Relaxed structures: As

A uniaxial stress strained a sheet of pure As in its plane, at right angles to a shortest lattice vector. Positive strain is tensile. The atoms and the rest of the lattice relaxed, so that the only stress is the imposed one.

A sheet of As, relaxed in PBEsol (GPAW):
4
Lattice="4.3616 0 0 0 3.7309 0 0 0 15.4533" pbc="T T F"
As 4.109 0 6.526
As 2.433 1.865 6.526
As 0.252 0 8.927
As 1.929 1.865 8.927

A sheet of As, relaxed in revTPSS (VASP):
4
Lattice="4.5611 0 0 0 3.6741 0 0 0 15.4533" pbc="T T F"
As 4.265 0 6.533
As 2.576 1.837 6.533
As 0.296 0 8.92
As 1.985 1.837 8.92

A sheet of As, +1% uniaxial strain in its plane, at right angles to a shortest lattice vector, relaxed in PBEsol (GPAW):
4
Lattice="4.4088 0 0 0 3.7142 0 0 0 15.4533" pbc="T T F"
As 4.147 0 6.527
As 2.467 1.857 6.527
As 0.262 0 8.926
As 1.942 1.857 8.926

A sheet of As, +1% uniaxial strain in its plane, at right angles to a shortest lattice vector, relaxed in LDA (VASP):
4
Lattice="4.3237 0 0 0 3.7124 0 0 0 15.4533" pbc="T T F"
As 4.077 0 6.53
As 2.409 1.856 6.53
As 0.247 0 8.923
As 1.915 1.856 8.923

A sheet of As, +1% uniaxial strain in its plane, at right angles to a shortest lattice vector, relaxed in revTPSS (VASP):
4
Lattice="4.6091 0 0 0 3.659 0 0 0 15.4533" pbc="T T F"
As 4.303 0 6.535
As 2.61 1.829 6.535
As 0.306 0 8.919
As 1.999 1.829 8.919

A sheet of As, +2% uniaxial strain in its plane, at right angles to a shortest lattice vector, relaxed in PBEsol (GPAW):
4
Lattice="4.4524 0 0 0 3.6987 0 0 0 15.4533" pbc="T T F"
As 4.181 0 6.529
As 2.497 1.849 6.529
As 0.271 0 8.925
As 1.955 1.849 8.925

A sheet of As, +2% uniaxial strain in its plane, at right angles to a shortest lattice vector, relaxed in LDA (VASP):
4
Lattice="4.3665 0 0 0 3.6968 0 0 0 15.4533" pbc="T T F"
As 4.111 0 6.531
As 2.439 1.848 6.531
As 0.256 0 8.922
As 1.928 1.848 8.922

A sheet of As, +2% uniaxial strain in its plane, at right angles to a shortest lattice vector, relaxed in revTPSS (VASP):
4
Lattice="4.6548 0 0 0 3.6459 0 0 0 15.4533" pbc="T T F"
As 4.339 0 6.536
As 2.643 1.823 6.536
As 0.315 0 8.917
As 2.012 1.823 8.917

A sheet of As, +3% uniaxial strain in its plane, at right angles to a shortest lattice vector, relaxed in PBEsol (GPAW):
4
Lattice="4.4961 0 0 0 3.685 0 0 0 15.4533" pbc="T T F"
As 4.215 0 6.53
As 2.529 1.842 6.53
As 0.281 0 8.923
As 1.967 1.842 8.923

A sheet of As, +3% uniaxial strain in its plane, at right angles to a shortest lattice vector, relaxed in LDA (VASP):
4
Lattice="4.4093 0 0 0 3.6817 0 0 0 15.4533" pbc="T T F"
As 4.145 0 6.532
As 2.469 1.841 6.532
As 0.265 0 8.921
As 1.94 1.841 8.921

A sheet of As, +3% uniaxial strain in its plane, at right angles to a shortest lattice vector, relaxed in revTPSS (VASP):
4
Lattice="4.7004 0 0 0 3.6338 0 0 0 15.4533" pbc="T T F"
As 4.375 0 6.538
As 2.675 1.817 6.538
As 0.325 0 8.916
As 2.025 1.817 8.916

A sheet of As, +3% uniaxial strain in its plane, at right angles to a shortest lattice vector, other dimensions held, relaxed in PBEsol (GPAW):
4
Lattice="4.4961 0 0 0 3.7299 0 0 0 15.4533" pbc="T T F"
As 4.212 0 6.531
As 2.532 1.865 6.531
As 0.284 0 8.922
As 1.964 1.865 8.922

A sheet of As, +3% uniaxial strain in its plane, at right angles to a shortest lattice vector, other dimensions held, relaxed in LDA (VASP):
4
Lattice="4.4093 0 0 0 3.728 0 0 0 15.4533" pbc="T T F"
As 4.141 0 6.533
As 2.473 1.864 6.533
As 0.268 0 8.92
As 1.937 1.864 8.92

A sheet of As, +3% uniaxial strain in its plane, at right angles to a shortest lattice vector, other dimensions held, relaxed in revTPSS (VASP):
4
Lattice="4.7004 0 0 0 3.6728 0 0 0 15.4533" pbc="T T F"
As 4.372 0 6.539
As 2.679 1.836 6.539
As 0.328 0 8.915
As 2.022 1.836 8.915
